Relaxed structures: Mg2Pb

In Mg2Pb, every Pb atom was replaced by Si, Ge or Sn. Each began in the structure of Mg2Pb, and the atoms and the lattice relaxed within its symmetry.

Mg2Pb (Fm-3m), relaxed in r2SCAN+D3(BJ) (VASP):
{"group": "Fm-3m", "cell": {"a": 6.772}, "sites": [["Mg", "8c", 0.25, 0.25, 0.25], ["Pb", "4a", 0, 0, 0]]}

Mg2Si (Fm-3m), relaxed in PBEsol (SIESTA):
{"group": "Fm-3m", "cell": {"a": 6.36}, "sites": [["Mg", "8c", 0.25, 0.25, 0.25], ["Si", "4a", 0, 0, 0]]}

Mg2Ge (Fm-3m), relaxed in PBEsol (SIESTA):
{"group": "Fm-3m", "cell": {"a": 6.396}, "sites": [["Ge", "4a", 0, 0, 0], ["Mg", "8c", 0.25, 0.25, 0.25]]}

Mg2Sn (Fm-3m), relaxed in r2SCAN+D3(BJ) (VASP):
{"group": "Fm-3m", "cell": {"a": 6.706}, "sites": [["Mg", "8c", 0.25, 0.25, 0.25], ["Sn", "4a", 0, 0, 0]]}

Mg2Sn (Fm-3m), held on the lattice of Mg2Pb, relaxed in r2SCAN (VASP):
{"group": "Fm-3m", "cell": {"a": 6.821}, "sites": [["Mg", "8c", 0.25, 0.25, 0.25], ["Sn", "4a", 0, 0, 0]]}

Mg2Sn (Fm-3m), held on the lattice of Mg2Pb, relaxed in r2SCAN+D3(BJ) (VASP):
{"group": "Fm-3m", "cell": {"a": 6.772}, "sites": [["Mg", "8c", 0.25, 0.25, 0.25], ["Sn", "4a", 0, 0, 0]]}

Mg2Sn (Fm-3m), held on the lattice of Mg2Pb, relaxed in PBEsol (SIESTA):
{"group": "Fm-3m", "cell": {"a": 6.86}, "sites": [["Mg", "8c", 0.25, 0.25, 0.25], ["Sn", "4a", 0, 0, 0]]}
